Relaxed structures: MgYAuCu

The outermost plane of Au on both faces of a (110) film of MgYAuCu was replaced by Li, Pd or Ag. The film has 12 atoms in its cell. They relaxed, at the in-plane lattice that an earlier step gave it.

A (110) film of MgYAuCu, about 7 Å thick, relaxed in PBEsol:
12
Lattice="6.7151 0 0 0 4.7483 0 0 0 17.7475" pbc="T T F"
Y 3.368 2.374 6.439
Au 1.664 0 6.626
Mg 0.014 2.374 6.626
Cu 5.055 0 6.666
Mg 3.339 0 8.874
Y 6.682 0 8.874
Cu 1.868 2.374 8.874
Au 4.842 2.374 8.874
Au 1.664 0 11.122
Cu 5.055 0 11.081
Mg 0.014 2.374 11.121
Y 3.368 2.374 11.308

A (110) film of MgYAuCu, about 7 Å thick, relaxed in r2SCAN:
12
Lattice="6.7151 0 0 0 4.7483 0 0 0 17.7475" pbc="T T F"
Y 3.372 2.374 6.4
Au 1.627 0 6.589
Cu 5.112 0 6.599
Mg 0.01 2.374 6.592
Mg 3.33 0 8.874
Y 6.672 0 8.874
Cu 1.87 2.374 8.874
Au 4.82 2.374 8.874
Cu 5.112 0 11.148
Au 1.627 0 11.158
Mg 0.01 2.374 11.156
Y 3.372 2.374 11.347

A (110) film of MgYAuCu, about 7 Å thick, with Li for the outermost Au, relaxed in PBEsol:
12
Lattice="6.7151 0 0 0 4.7483 0 0 0 17.8702" pbc="T T F"
Li 0.989 0 5.481
Y 3.445 2.374 6.589
Cu 5.194 0 6.785
Mg 0.041 2.374 6.753
Y 0.305 0 8.935
Mg 3.539 0 8.935
Cu 1.967 2.374 8.935
Au 5.068 2.374 8.935
Cu 5.194 0 11.086
Mg 0.041 2.374 11.117
Y 3.445 2.374 11.281
Li 0.989 0 12.389

A (110) film of MgYAuCu, about 7 Å thick, with Li for the outermost Au, relaxed in r2SCAN:
12
Lattice="6.7151 0 0 0 4.7483 0 0 0 17.8702" pbc="T T F"
Li 0.814 0 5.276
Y 3.453 2.374 6.555
Mg 0.061 2.374 6.729
Cu 5.219 0 6.762
Y 0.381 0 8.935
Mg 3.613 0 8.935
Cu 2.017 2.374 8.935
Au 5.112 2.374 8.935
Cu 5.219 0 11.109
Mg 0.061 2.374 11.141
Y 3.453 2.374 11.315
Li 0.814 0 12.595

A (110) film of MgYAuCu, about 7 Å thick, with Pd for the outermost Au, relaxed in PBEsol:
12
Lattice="6.7151 0 0 0 4.7483 0 0 0 17.8702" pbc="T T F"
Y 3.339 2.374 6.509
Mg 0.028 2.374 6.707
Pd 1.654 0 6.776
Cu 5.057 0 6.753
Y 0.017 0 8.935
Mg 3.322 0 8.935
Cu 1.87 2.374 8.935
Au 4.853 2.374 8.935
Pd 1.654 0 11.094
Cu 5.057 0 11.117
Mg 0.028 2.374 11.163
Y 3.339 2.374 11.361

A (110) film of MgYAuCu, about 7 Å thick, with Pd for the outermost Au, relaxed in r2SCAN:
12
Lattice="6.7151 0 0 0 4.7483 0 0 0 17.8702" pbc="T T F"
Y 3.343 2.374 6.476
Pd 1.587 0 6.736
Cu 5.154 0 6.656
Mg 0.022 2.374 6.666
Mg 3.312 0 8.935
Y 6.713 0 8.935
Cu 1.871 2.374 8.935
Au 4.826 2.374 8.935
Pd 1.587 0 11.135
Cu 5.154 0 11.214
Mg 0.022 2.374 11.205
Y 3.343 2.374 11.394

A (110) film of MgYAuCu, about 7 Å thick, with Ag for the outermost Au, relaxed in PBEsol:
12
Lattice="6.7151 0 0 0 4.7483 0 0 0 17.8702" pbc="T T F"
Y 3.401 2.374 6.522
Ag 1.601 0 6.572
Cu 5.079 0 6.719
Mg 6.711 2.374 6.685
Mg 3.341 0 8.935
Y 6.701 0 8.935
Cu 1.866 2.374 8.935
Au 4.873 2.374 8.935
Cu 5.079 0 11.151
Mg 6.711 2.374 11.186
Ag 1.601 0 11.298
Y 3.401 2.374 11.348

A (110) film of MgYAuCu, about 7 Å thick, with Ag for the outermost Au, relaxed in r2SCAN:
12
Lattice="6.7151 0 0 0 4.7483 0 0 0 17.8702" pbc="T T F"
Ag 1.554 0 6.505
Y 3.401 2.374 6.484
Cu 5.123 0 6.67
Mg 6.699 2.374 6.658
Mg 3.352 0 8.935
Y 6.714 0 8.935
Cu 1.878 2.374 8.935
Au 4.862 2.374 8.935
Cu 5.123 0 11.2
Mg 6.699 2.374 11.212
Ag 1.554 0 11.365
Y 3.401 2.374 11.386
